Computed properties of Bi3InSe3Te3 (R3m)

Bi3InSe3Te3 was modelled from Bi3SbSe3Te3 (R3m; itself made from Bi2Te3 by substitution) by replacing Sb by In.

Structure relaxed by PBE+D3(BJ) in a DFT program. Also run on that structure: r2SCAN+D4. Relaxed separately: the machine-learned potential PET-OMat-S+D3(BJ).

Computing times, on virtual CPUs of a shared Intel Xeon (Granite Rapids) server
Method | k-points | One run
PBE+D3(BJ) | 6×6×6 | 3.3 min on 1 CPU
r2SCAN+D4 | 6×6×6 | 4.1 min on 1 CPU
PET-OMat-S+D3(BJ) | n/a | under 1 s on 1 CPU
One run is the wall time to compute the 10-atom cell from scratch, at fixed geometry with those k-points, plus any analysis of its bands, orbitals and charges, which differs between methods.

Spin-orbit coupling is left out of the properties listed below, though the crystal holds Bi and Te.

data_Bi3InSe3Te3
_symmetry_space_group_name_H-M 'R3m'
_symmetry_Int_Tables_number 160
_cell_length_a 4.243
_cell_length_b 4.243
_cell_length_c 57.759
_cell_angle_alpha 90
_cell_angle_beta 90
_cell_angle_gamma 120
loop_
_atom_site_label
_atom_site_fract_x
_atom_site_fract_y
_atom_site_fract_z
Se1 0 0 0.3934
Se2 0 0 0.0014
Se3 0 0 0.8946
In1 0 0 0.798
Te1 0 0 0.1054
Te2 0 0 0.4987
Te3 0 0 0.6045
Bi1 0 0 0.3022
Bi2 0 0 0.2014
Bi3 0 0 0.7003

In has 6 Te at 2.87 to 3.14 Å.

Property | PBE+D3(BJ) | PET-OMat-S+D3(BJ) | r2SCAN+D4
Band gap (eV) | 0.25 | n/a | 0.41
Formation energy (eV/atom) | −0.313 | −0.313 | n/a
Volume per atom (Å³) | 30.02 | 30.05 | n/a
Bulk modulus (GPa) | n/a | 37 | n/a

The tight-binding model GFN1-xTB disagrees on the volume per atom, giving 27.82 Å³.

At 0 K, PET-OMat-S+D3(BJ) finds no imaginary vibration in a supercell of 40 atoms.